Crystal record: Li2TaNbO6 (C2)

The starting structure is that of LiNbO3 (C2/m), with 1/2 of the Nb replaced by Ta in one ordered arrangement.

PBE: plane-wave DFT (VASP), gave the structure
HSE06@PBE: hybrid DFT (GPAW), at the PBE geometry
MACE-MPA-0: machine-learned potential, relaxed for itself

Computing times, on virtual CPUs of a shared server
Method | k-points | One run
PBE (VASP) | 6×6×5 | not given
r2SCAN (VASP) | 6×6×5 | not given
HSE06@PBE (GPAW) | 3×3×3 | 2.3 min on 2 CPUs
MACE-MPA-0 | n/a | under 1 s on 1 CPU
One run is the wall time to compute the 10-atom cell from scratch, at fixed geometry with those k-points, plus any analysis of its bands, orbitals and charges, which differs between methods.

A machine-learned potential finds that this structure, once disturbed, distorts and gains at least 12 meV per atom. The HSE06@PBE k-mesh misses a band edge, which was reached by a step of 0.11 eV along the PBE bands. In PBE, the valence edge lies off the points of symmetry and was only roughly located, which at times puts the hole mass 10% or more off.

Method | Band gap (eV) | Formation energy (eV/atom) | Volume per atom (Å³) | Harmonic-mean hole mass (m_e)
PBE | 3.81 | −2.628 | 12.54 | 1.56
HSE06@PBE | 5.78 | n/a | n/a | n/a
MACE-MPA-0 | n/a | −2.708 | 12.64 | n/a

In PBE the gap is indirect; the valence edge is mainly O p; the conduction edge is mainly Nb d.

A sample of this composition has been made, with a cell that fits R3c (Buryy et al., 2021).

At 0 K, MACE-MPA-0 finds it unstable against strain.

data_Li2TaNbO6
_symmetry_space_group_name_H-M 'C2'
_symmetry_Int_Tables_number 5
_cell_length_a 5.098
_cell_length_b 9.723
_cell_length_c 5.146
_cell_angle_alpha 90
_cell_angle_beta 100.51
_cell_angle_gamma 90
loop_
_atom_site_label
_atom_site_fract_x
_atom_site_fract_y
_atom_site_fract_z
Li1 0 0.6698 0.5
Li2 0 0.329 0.5
O1 0.1897 0.0003 0.1998
O2 0.2532 0.7091 0.233
O3 0.2529 0.2912 0.2353
Nb1 0 0.1562 0
Ta1 0 0.8436 0

Li has 4 O at 2.05 to 2.08 Å; Ta has 6 O at 1.97 to 2.06 Å; Nb has 6 O at 1.96 to 2.07 Å.